Relaxed structures: CuInSe2

Biaxial strain was applied to CuInSe2 in the (001) plane. Positive strain is tensile. The atoms and the rest of the lattice relaxed, so that the only stress is the imposed one.

CuInSe2 (I-42d), -1% biaxial strain in the (001) plane, relaxed in PBE (GPAW):
{"group": "I-42d", "cell": {"a": 5.811, "c": 11.958}, "sites": [["Cu", "4a", 0, 0, 0], ["In", "4b", 0, 0, 0.5], ["Se", "8d", 0.2193, 0.25, 0.125]]}

CuInSe2 (I-42d), +1% biaxial strain in the (001) plane, relaxed in PBE (GPAW):
{"group": "I-42d", "cell": {"a": 5.928, "c": 11.658}, "sites": [["Cu", "4a", 0, 0, 0], ["In", "4b", 0, 0, 0.5], ["Se", "8d", 0.2207, 0.25, 0.125]]}

CuInSe2 (I-42d), +2% biaxial strain in the (001) plane, relaxed in PBE (GPAW):
{"group": "I-42d", "cell": {"a": 5.987, "c": 11.507}, "sites": [["Cu", "4a", 0, 0, 0], ["In", "4b", 0, 0, 0.5], ["Se", "8d", 0.2215, 0.25, 0.125]]}

CuInSe2 (I-42d), +2% biaxial strain in the (001) plane, other dimensions held, relaxed in PBE (GPAW):
{"group": "I-42d", "cell": {"a": 5.987, "c": 11.808}, "sites": [["Cu", "4a", 0, 0, 0], ["In", "4b", 0, 0, 0.5], ["Se", "8d", 0.2218, 0.25, 0.125]]}
